Relaxed structures: MgCdSe2

In MgCdSe2, every Mg atom was replaced by Zn, Sn or Hg. Each began in the structure of MgCdSe2, and the atoms and the lattice relaxed within its symmetry.

SnCdSe2 (R3m), relaxed in PBEsol (our DFT code):
{"group": "R3m", "cell": {"a": 4.177, "c": 22.6}, "sites": [["Cd", "3a", 0, 0, 0.3737], ["Se", "3a", 0, 0, 0.2572], ["Se", "3a", 0, 0, 0.7559], ["Sn", "3a", 0, 0, 0.526]]}

SnCdSe2 (R3m), relaxed in r2SCAN (VASP):
{"group": "R3m", "cell": {"a": 4.223, "c": 22.927}, "sites": [["Cd", "3a", 0, 0, 0.3741], ["Se", "3a", 0, 0, 0.2571], ["Se", "3a", 0, 0, 0.754], ["Sn", "3a", 0, 0, 0.5275]]}
